Monoclinic PbMg5S3Se3 from first principles

This crystal was built from PbCd5S3Se3 (Cm; itself made from CdSe by substitution) by replacing Cd by Mg.

How was it computed?
r2SCAN: meta-GGA DFT (VASP), gave the structure
r2SCAN0: hybrid DFT (VASP), at the r2SCAN geometry

Computing times, on virtual CPUs of a shared Intel Xeon server
Method | k-points | One run
r2SCAN (VASP) | 7×7×3 | 5.5 min on 4 CPUs
LAK (VASP) | 7×7×3 | 13 min on 2 CPUs
r2SCAN0 (VASP) | 4×4×2 | 3 min on 16 CPUs
One run is the wall time to compute the 12-atom cell from scratch, at fixed geometry with those k-points, plus any analysis of its bands, orbitals and charges, which differs between methods.

The r2SCAN0 k-mesh misses a band edge, which was reached by a step of 0.09 eV along the r2SCAN bands. Spin-orbit coupling is left out of the properties listed below, though the crystal holds Pb. The formation energy's elemental references include the S8 molecule.

Where are the atoms?
The crystal is monoclinic (Cm). Its primitive cell in fractional coordinates:
a, b, c = 4.184, 7.832, 10.1 Å; α, β, γ = 100.63°, 90°, 105.49°
S 0.823 0.6459 0.7869
S 0.5338 0.0677 0.19
S 0.9082 0.8165 0.428
Se 0.2497 0.4995 0.0942
Se 0.1858 0.3717 0.4812
Se 0.5661 0.1322 0.7544
Mg 0.7135 0.427 0.9368
Mg 0.3995 0.799 0.2917
Mg 0.1175 0.235 0.2311
Mg 0.0499 0.0997 0.6001
Mg 0.7794 0.5588 0.5438
Pb 0.4252 0.8504 0.9103

What is known of its stability?
At 0 K, the machine-learned potential PET-MAD-S 1.6+D3(BJ) finds no imaginary vibration in a supercell of 24 atoms.

What does the calculation predict?
Property | Method and value
Band gap (eV) | r2SCAN gives 2.57, r2SCAN0 gives 3.83
Formation energy (eV/atom) | r2SCAN gives −1.350
Volume per atom (Å³) | r2SCAN gives 26.08
Harmonic-mean electron mass (m_e) | r2SCAN gives 0.969

In r2SCAN the gap is indirect; the valence edge is mainly S p and Pb s. Local-orbital LDA in the program CP2K has no result, as its relaxation didn't settle in 14 steps.